Relaxed structures: ZrTe2

In ZrTe2, every Te atom was replaced by S or Se. Each began in the structure of ZrTe2, and the atoms and the lattice relaxed within its symmetry.

ZrTe2 (R-3m), relaxed in r2SCAN+D3(BJ) (VASP):
{"group": "R-3m", "cell": {"a": 3.986, "c": 20.909}, "sites": [["Te", "6c", 0, 0, 0.2486], ["Zr", "3a", 0, 0, 0]]}

ZrTe2 (R-3m), relaxed in rev-vdW-DF2 (VASP):
{"group": "R-3m", "cell": {"a": 3.927, "c": 20.942}, "sites": [["Te", "6c", 0, 0, 0.2465], ["Zr", "3a", 0, 0, 0]]}

ZrTe2 (R-3m), relaxed in LDA (Quantum ESPRESSO):
{"group": "R-3m", "cell": {"a": 3.843, "c": 20.459}, "sites": [["Te", "6c", 0, 0, 0.2449], ["Zr", "3a", 0, 0, 0]]}

ZrTe2 (R-3m), relaxed in SCAN+rVV10 (VASP):
{"group": "R-3m", "cell": {"a": 3.98, "c": 21.073}, "sites": [["Te", "6c", 0, 0, 0.2489], ["Zr", "3a", 0, 0, 0]]}

ZrS2 (R-3m), relaxed in r2SCAN+D3(BJ) (VASP):
{"group": "R-3m", "cell": {"a": 3.674, "c": 17.883}, "sites": [["S", "6c", 0, 0, 0.2529], ["Zr", "3a", 0, 0, 0]]}

ZrS2 (R-3m), relaxed in rev-vdW-DF2 (VASP):
{"group": "R-3m", "cell": {"a": 3.659, "c": 17.867}, "sites": [["S", "6c", 0, 0, 0.2518], ["Zr", "3a", 0, 0, 0]]}

ZrS2 (R-3m), relaxed in SCAN+rVV10 (VASP):
{"group": "R-3m", "cell": {"a": 3.679, "c": 17.968}, "sites": [["S", "6c", 0, 0, 0.2534], ["Zr", "3a", 0, 0, 0]]}

ZrS2 (R-3m), relaxed in LDA (SIESTA):
{"group": "R-3m", "cell": {"a": 3.606, "c": 17.345}, "sites": [["S", "6c", 0, 0, 0.2498], ["Zr", "3a", 0, 0, 0]]}

ZrSe2 (R-3m), relaxed in LDA (Quantum ESPRESSO):
{"group": "R-3m", "cell": {"a": 3.7, "c": 18.521}, "sites": [["Se", "6c", 0, 0, 0.2481], ["Zr", "3a", 0, 0, 0]]}

ZrSe2 (R-3m), relaxed in SCAN+rVV10 (VASP):
{"group": "R-3m", "cell": {"a": 3.793, "c": 19.136}, "sites": [["Se", "6c", 0, 0, 0.2515], ["Zr", "3a", 0, 0, 0]]}
